Relaxed structures: Ba5Bi2O2

In Ba5Bi2O2, a fraction x of the Bi atoms was replaced by Sb. Every composition used one cell of 9 atoms with 2 of these sites, and the atoms and the lattice relaxed.

Ba5Bi2O2 (C2/m), relaxed in PBEsol (VASP):
{"group": "C2/m", "cell": {"a": 13.977, "b": 5.541, "c": 8.021, "beta": 104.45}, "sites": [["Ba", "2a", 0, 0, 0], ["Ba", "4i", 0.144, 0, 0.576], ["Ba", "4i", 0.1744, 0.5, 0.8962], ["Bi", "4i", 0.0977, 0.5, 0.2977], ["O", "4i", 0.1616, 0, 0.8906]]}

Ba5Bi2O2 (C2/m), relaxed in PBEsol+D3 (SIESTA):
{"group": "C2/m", "cell": {"a": 13.922, "b": 5.529, "c": 7.953, "beta": 104.39}, "sites": [["Ba", "2a", 0, 0, 0], ["Ba", "4i", 0.1427, 0, 0.5717], ["Ba", "4i", 0.1768, 0.5, 0.8883], ["Bi", "4i", 0.0989, 0.5, 0.2963], ["O", "4i", 0.161, 0, 0.8897]]}

Ba5BiSbO2 (Cm), relaxed in PBEsol (VASP):
{"group": "Cm", "cell": {"a": 13.997, "b": 5.532, "c": 7.968, "beta": 105.38}, "sites": [["Ba", "2a", 0.003, 0, 0.0051], ["Ba", "2a", 0.1397, 0, 0.5708], ["Ba", "2a", 0.1743, 0.5, 0.8957], ["Ba", "2a", 0.3298, 0, 0.105], ["Ba", "2a", 0.3507, 0.5, 0.4264], ["Bi", "2a", 0.4007, 0, 0.702], ["O", "2a", 0.1619, 0, 0.8896], ["O", "2a", 0.3403, 0.5, 0.1118], ["Sb", "2a", 0.0996, 0.5, 0.2936]]}

Ba5BiSbO2 (Cm), relaxed in r2SCAN (VASP):
{"group": "Cm", "cell": {"a": 14.275, "b": 5.604, "c": 8.098, "beta": 105.88}, "sites": [["Ba", "2a", 0.0026, 0, 0.0044], ["Ba", "2a", 0.1415, 0, 0.573], ["Ba", "2a", 0.1718, 0.5, 0.9022], ["Ba", "2a", 0.3318, 0, 0.0987], ["Ba", "2a", 0.3502, 0.5, 0.4245], ["Bi", "2a", 0.401, 0, 0.6993], ["O", "2a", 0.1618, 0, 0.8909], ["O", "2a", 0.3402, 0.5, 0.1107], ["Sb", "2a", 0.0994, 0.5, 0.2963]]}

Ba5BiSbO2 (Cm), relaxed in PBEsol+D3 (SIESTA):
{"group": "Cm", "cell": {"a": 13.925, "b": 5.53, "c": 7.893, "beta": 105.18}, "sites": [["Ba", "2a", 0.0027, 0, 0.0051], ["Ba", "2a", 0.1389, 0, 0.5669], ["Ba", "2a", 0.176, 0.5, 0.8888], ["Ba", "2a", 0.3277, 0, 0.1117], ["Ba", "2a", 0.3522, 0.5, 0.43], ["Bi", "2a", 0.4002, 0, 0.7024], ["O", "2a", 0.1616, 0, 0.8892], ["O", "2a", 0.3407, 0.5, 0.1118], ["Sb", "2a", 0.1, 0.5, 0.2941]]}

Ba5Sb2O2 (C2/m), relaxed in PBEsol (VASP):
{"group": "C2/m", "cell": {"a": 14.008, "b": 5.535, "c": 7.905, "beta": 106.21}, "sites": [["Ba", "2a", 0, 0, 0], ["Ba", "4i", 0.1454, 0, 0.5688], ["Ba", "4i", 0.1694, 0.5, 0.8959], ["O", "4i", 0.1603, 0, 0.888], ["Sb", "4i", 0.1004, 0.5, 0.2959]]}

Ba5Sb2O2 (C2/m), relaxed in r2SCAN (VASP):
{"group": "C2/m", "cell": {"a": 14.279, "b": 5.598, "c": 8.047, "beta": 106.57}, "sites": [["Ba", "2a", 0, 0, 0], ["Ba", "4i", 0.1464, 0, 0.5712], ["Ba", "4i", 0.168, 0.5, 0.9015], ["O", "4i", 0.1604, 0, 0.8891], ["Sb", "4i", 0.1002, 0.5, 0.2981]]}

Ba5Sb2O2 (C2/m), relaxed in PBEsol+D3 (SIESTA):
{"group": "C2/m", "cell": {"a": 13.928, "b": 5.531, "c": 7.838, "beta": 106.03}, "sites": [["Ba", "2a", 0, 0, 0], ["Ba", "4i", 0.1439, 0, 0.5651], ["Ba", "4i", 0.1715, 0.5, 0.8886], ["O", "4i", 0.1599, 0, 0.8876], ["Sb", "4i", 0.1012, 0.5, 0.2951]]}
